Relaxed structures: Zr4SnC2Sb

In Zr4SnC2Sb, every Sn atom was replaced by Al, Si or Zn. Each began in the structure of Zr4SnC2Sb, and the atoms and the lattice relaxed within its symmetry.

Zr4SnC2Sb (P-6m2), relaxed in PBEsol (our DFT code):
{"group": "P-6m2", "cell": {"a": 3.372, "c": 14.252}, "sites": [["C", "2i", "2/3", "1/3", 0.2535], ["Sb", "1d", "1/3", "2/3", 0.5], ["Sn", "1a", 0, 0, 0], ["Zr", "2g", 0, 0, 0.3404], ["Zr", "2h", "1/3", "2/3", 0.1675]]}

Zr4SnC2Sb (P-6m2), relaxed in mBEEF (VASP):
{"group": "P-6m2", "cell": {"a": 3.387, "c": 14.275}, "sites": [["C", "2i", "2/3", "1/3", 0.2537], ["Sb", "1d", "1/3", "2/3", 0.5], ["Sn", "1a", 0, 0, 0], ["Zr", "2g", 0, 0, 0.3407], ["Zr", "2h", "1/3", "2/3", 0.1679]]}

Zr4SnC2Sb (P-6m2), relaxed in HSE06 (our DFT code):
{"group": "P-6m2", "cell": {"a": 3.391, "c": 14.294}, "sites": [["C", "2i", "2/3", "1/3", 0.2537], ["Sb", "1d", "1/3", "2/3", 0.5], ["Sn", "1a", 0, 0, 0], ["Zr", "2g", 0, 0, 0.3404], ["Zr", "2h", "1/3", "2/3", 0.1683]]}

Zr4SnC2Sb (P-6m2), relaxed in LDA (SIESTA):
{"group": "P-6m2", "cell": {"a": 3.36, "c": 14.172}, "sites": [["C", "2i", "2/3", "1/3", 0.2531], ["Sb", "1d", "1/3", "2/3", 0.5], ["Sn", "1a", 0, 0, 0], ["Zr", "2g", 0, 0, 0.34], ["Zr", "2h", "1/3", "2/3", 0.1671]]}

Zr4AlC2Sb (P-6m2), relaxed in PBEsol (our DFT code):
{"group": "P-6m2", "cell": {"a": 3.339, "c": 14.269}, "sites": [["Al", "1a", 0, 0, 0], ["C", "2i", "2/3", "1/3", 0.2507], ["Sb", "1d", "1/3", "2/3", 0.5], ["Zr", "2g", 0, 0, 0.3379], ["Zr", "2h", "1/3", "2/3", 0.1639]]}

Zr4AlC2Sb (P-6m2), relaxed in mBEEF (VASP):
{"group": "P-6m2", "cell": {"a": 3.355, "c": 14.29}, "sites": [["Al", "1a", 0, 0, 0], ["C", "2i", "2/3", "1/3", 0.2512], ["Sb", "1d", "1/3", "2/3", 0.5], ["Zr", "2g", 0, 0, 0.3384], ["Zr", "2h", "1/3", "2/3", 0.1643]]}

Zr4AlC2Sb (P-6m2), relaxed in HSE06 (our DFT code):
{"group": "P-6m2", "cell": {"a": 3.359, "c": 14.309}, "sites": [["Al", "1a", 0, 0, 0], ["C", "2i", "2/3", "1/3", 0.2514], ["Sb", "1d", "1/3", "2/3", 0.5], ["Zr", "2g", 0, 0, 0.3375], ["Zr", "2h", "1/3", "2/3", 0.1645]]}

Zr4AlC2Sb (P-6m2), relaxed in LDA (SIESTA):
{"group": "P-6m2", "cell": {"a": 3.327, "c": 14.186}, "sites": [["Al", "1a", 0, 0, 0], ["C", "2i", "2/3", "1/3", 0.2501], ["Sb", "1d", "1/3", "2/3", 0.5], ["Zr", "2g", 0, 0, 0.3373], ["Zr", "2h", "1/3", "2/3", 0.1631]]}

Zr4SiC2Sb (P-6m2), relaxed in r2SCAN (our DFT code):
{"group": "P-6m2", "cell": {"a": 3.383, "c": 13.794}, "sites": [["C", "2i", "2/3", "1/3", 0.2425], ["Sb", "1d", "1/3", "2/3", 0.5], ["Si", "1a", 0, 0, 0], ["Zr", "2g", 0, 0, 0.3331], ["Zr", "2h", "1/3", "2/3", 0.1501]]}

Zr4SiC2Sb (P-6m2), relaxed in HSE06 (our DFT code):
{"group": "P-6m2", "cell": {"a": 3.355, "c": 13.81}, "sites": [["C", "2i", "2/3", "1/3", 0.2431], ["Sb", "1d", "1/3", "2/3", 0.5], ["Si", "1a", 0, 0, 0], ["Zr", "2g", 0, 0, 0.3331], ["Zr", "2h", "1/3", "2/3", 0.1513]]}

Zr4ZnC2Sb (P-6m2), relaxed in r2SCAN (our DFT code):
{"group": "P-6m2", "cell": {"a": 3.379, "c": 14.164}, "sites": [["C", "2i", "2/3", "1/3", 0.2476], ["Sb", "1d", "1/3", "2/3", 0.5], ["Zn", "1a", 0, 0, 0], ["Zr", "2g", 0, 0, 0.336], ["Zr", "2h", "1/3", "2/3", 0.1595]]}

Zr4ZnC2Sb (P-6m2), relaxed in HSE06 (our DFT code):
{"group": "P-6m2", "cell": {"a": 3.358, "c": 14.277}, "sites": [["C", "2i", "2/3", "1/3", 0.2498], ["Sb", "1d", "1/3", "2/3", 0.5], ["Zn", "1a", 0, 0, 0], ["Zr", "2g", 0, 0, 0.3371], ["Zr", "2h", "1/3", "2/3", 0.1633]]}

Zr4ZnC2Sb (P-6m2), held on the lattice of Zr4SnC2Sb, relaxed in PBEsol (our DFT code):
{"group": "P-6m2", "cell": {"a": 3.372, "c": 14.252}, "sites": [["C", "2i", "2/3", "1/3", 0.2479], ["Sb", "1d", "1/3", "2/3", 0.5], ["Zn", "1a", 0, 0, 0], ["Zr", "2g", 0, 0, 0.3357], ["Zr", "2h", "1/3", "2/3", 0.1614]]}

Zr4ZnC2Sb (P-6m2), held on the lattice of Zr4SnC2Sb, relaxed in r2SCAN (our DFT code):
{"group": "P-6m2", "cell": {"a": 3.418, "c": 14.284}, "sites": [["C", "2i", "2/3", "1/3", 0.2487], ["Sb", "1d", "1/3", "2/3", 0.5], ["Zn", "1a", 0, 0, 0], ["Zr", "2g", 0, 0, 0.3361], ["Zr", "2h", "1/3", "2/3", 0.1616]]}

Zr4ZnC2Sb (P-6m2), held on the lattice of Zr4SnC2Sb, relaxed in HSE06 (our DFT code):
{"group": "P-6m2", "cell": {"a": 3.39, "c": 14.298}, "sites": [["C", "2i", "2/3", "1/3", 0.2505], ["Sb", "1d", "1/3", "2/3", 0.5], ["Zn", "1a", 0, 0, 0], ["Zr", "2g", 0, 0, 0.3372], ["Zr", "2h", "1/3", "2/3", 0.1645]]}
